Relaxed structures: Cd3Se2Te

In Cd3Se2Te, one Se atom in 8 (site 1 of 2) was replaced by P, S or Sb. All runs used one cell of 24 atoms, in which the atoms and the lattice relaxed.

Cd3Se2Te (P21), relaxed in PBEsol (VASP):
{"group": "P2_1", "cell": {"a": 4.4, "b": 7.186, "c": 11.64, "beta": 100.88}, "sites": [["Cd", "2a", 0.1046, 0.9907, 0.2092], ["Cd", "2a", 0.2153, 0.5179, 0.4315], ["Cd", "2a", 0.4457, 0.991, 0.8907], ["Se", "2a", 0.1049, 0.6219, 0.2107], ["Se", "2a", 0.4462, 0.6207, 0.8926], ["Te", "2a", 0.2195, 0.1301, 0.4379]]}

P substituting for Se (site 1 of 2) in Cd3Se2Te (P21), 1 in 8, relaxed in PBEsol (VASP):
24
Lattice="-4.3153 0.0022 7.1854 -4.3153 -0.0048 -7.1853 -2.1611 -11.5024 -0.0055" pbc="T T T"
Se -6.476 -9.097 -4.474
Te -4.287 -5.026 -4.506
Cd -6.472 -6.593 -3.75
Cd -4.192 -10.182 -3.576
Cd -4.318 -2.394 -3.513
Te -6.474 -6.523 -0.955
Se -8.614 -10.269 -0.906
Se -4.337 -10.272 -0.904
Te -2.159 -6.476 -0.931
Se -4.319 -2.448 -0.871
Cd -4.339 -4.954 -0.101
Cd -8.61 -4.95 -0.11
Cd -2.161 -9.121 0.067
Cd -6.481 -1.218 0.063
Cd -2.151 -1.225 0.06
Cd -6.475 -9.127 0.21
P -6.477 -9.053 2.699
Te -4.347 -5.025 2.686
Se -6.487 -1.197 2.718
Se -2.147 -1.195 2.715
Cd -6.476 -6.71 3.445
Cd -4.444 -10.178 3.608
Cd -4.315 -2.378 3.638
Se -4.313 -2.444 6.29

S substituting for Se (site 1 of 2) in Cd3Se2Te (P21), 1 in 8, relaxed in PBEsol (VASP):
24
Lattice="-4.3842 0.0013 7.1586 -4.3842 -0.002 -7.1585 -2.193 -11.3959 -0.0026" pbc="T T T"
Te -4.372 -4.999 -4.503
Se -6.577 -9.001 -4.431
Cd -6.574 -6.479 -3.689
Cd -4.325 -10.106 -3.529
Cd -4.378 -2.366 -3.527
Te -2.191 -6.422 -0.966
Se -8.766 -10.154 -0.867
Se -4.388 -10.153 -0.863
Te -6.577 -6.423 -0.904
Se -4.383 -2.401 -0.881
Cd -8.78 -4.925 -0.128
Cd -4.373 -4.922 -0.14
Cd -6.578 -1.237 0.05
Cd -6.578 -9.019 0.146
Cd -2.192 -9.009 0.089
Cd -2.19 -1.236 0.056
Te -4.398 -5.017 2.644
S -6.577 -9.008 2.705
Se -6.566 -1.191 2.708
Se -2.204 -1.204 2.714
Cd -6.581 -6.57 3.405
Cd -4.445 -10.111 3.624
Cd -4.392 -2.399 3.632
Se -4.385 -2.404 6.279

Sb substituting for Se (site 1 of 2) in Cd3Se2Te (P21), 1 in 8, relaxed in PBEsol (VASP):
24
Lattice="-4.3826 -0.0029 7.2558 -4.3829 -0.0078 -7.256 -2.2054 -11.5288 -0.0039" pbc="T T T"
Se -6.587 -9.112 -4.556
Te -4.39 -5.033 -4.574
Cd -6.582 -6.584 -3.821
Cd -4.415 -10.332 -3.57
Cd -4.408 -2.441 -3.524
Te -6.575 -6.482 -1.024
Se -8.775 -10.338 -0.899
Se -4.397 -10.338 -0.908
Te -2.196 -6.454 -0.858
Se -4.389 -2.451 -0.871
Cd -8.727 -4.972 -0.117
Cd -4.428 -4.974 -0.093
Cd -6.583 -9.12 -0.011
Cd -2.208 -9.141 0.022
Cd -6.579 -1.268 0.086
Cd -2.192 -1.269 0.074
Sb -6.592 -9.029 2.716
Te -4.379 -4.994 2.702
Se -2.177 -1.253 2.742
Se -6.609 -1.292 2.753
Cd -6.565 -6.464 3.605
Cd -4.372 -10.305 3.701
Cd -4.377 -2.372 3.711
Se -4.381 -2.442 6.369
